Trigonal SrSn2P2 from first principles

SrSn2P2 was modelled from SrZn2P2 (P-3m1) by replacing Zn by Sn.

How was it computed?
Structure relaxed by PBEsol in the program VASP. Relaxed separately: the machine-learned potential PET-OMat-S.

Computing times, on virtual CPUs of a shared Intel Xeon server
Method | k-points | One run
PBEsol (VASP) | 11×11×6 | 93 s on 1 CPU
PET-OMat-S | n/a | under 1 s on 1 CPU
One run is the wall time to compute the 5-atom cell from scratch, at fixed geometry with those k-points, plus any analysis of its bands, orbitals and charges, which differs between methods.

The cell's proportions changed by 35% as it relaxed. A machine-learned potential finds that this structure, once disturbed, distorts and gains at least 65 meV per atom. The formation energy's elemental references include orthorhombic P. The density of states is a broadened average over interpolated bands, and can be 20% or more from the value at the Fermi level itself.

What does the calculation predict?
Property | Method and value
Formation energy (eV/atom) | PBEsol gives −0.317, PET-OMat-S gives −0.332
Volume per atom (Å³) | PBEsol gives 26.16, PET-OMat-S gives 27.66
Density of states at E_F (states/eV per atom) | PBEsol gives 0.48
Highest phonon at Γ (cm⁻¹) | PBEsol gives 252, PET-OMat-S gives 258

It has no band gap in PBEsol, and the states at the Fermi level are mainly Sn p and P p.

What is known of its stability?
At 0 K, PBEsol finds it unstable against strain.

Where are the atoms?
The crystal is trigonal, P-3m1 (No. 164), with a = 4.900 Å, c = 6.289 Å. Its sites are P 2d (1/3, 2/3, 0.257); Sn 2d (2/3, 1/3, 0.325); Sr 1a (0, 0, 0).